Computed properties of Ta5Sb3As (Cm)

Ta5Sb3As was modelled from Ta5As4 (I4/m) by replacing 75% of the As by Sb in an ordered pattern.

We optimised the atoms and lattice with plane-wave PBEsol, keeping the symmetry. For comparison we relaxed it with the machine-learned potential PET-OMAD-S.

Computing times, on virtual CPUs of a shared Intel Xeon (Granite Rapids) server
Method | k-points | One run
PBEsol | 10×10×10 | 4.6 min on 4 CPUs
PET-OMAD-S | n/a | under 1 s on 1 CPU
One run is the wall time to compute the 9-atom cell from scratch, at fixed geometry with those k-points, plus any analysis of its bands, orbitals and charges, which differs between methods.

The density of states is a broadened average over interpolated bands, and can be 20% or more from the value at the Fermi level itself.

Formation energy (eV/atom): PBEsol gives −0.291, PET-OMAD-S gives −0.289
Volume per atom (Å³): PBEsol gives 19.79, PET-OMAD-S gives 19.87
Bulk modulus (GPa): PET-OMAD-S gives 116
Density of states within 0.4 eV of E_F (states/eV per atom): PBEsol gives 0.38

It has no band gap in PBEsol, and the states at the Fermi level are mainly Ta d.

At 0 K, PET-OMAD-S finds no imaginary vibration in a supercell of 36 atoms.

The crystal is monoclinic (Cm). Its primitive cell in POSCAR format:
Ta5Sb3As
1.0
0 0 3.4779
5.1143 -4.9674 1.739
5.1536 5.0061 1.739
Sb As Ta
3 1 5
Direct
0.9481 0.7468 0.3569
0.2906 0.6584 0.7604
0.0472 0.2618 0.6439
0.7237 0.3295 0.223
0.6831 0.951 0.6829
0.3673 0.3177 0.9477
0.6307 0.671 0.0677
0.3096 0.0647 0.3162
0.9998 0.9991 0.0013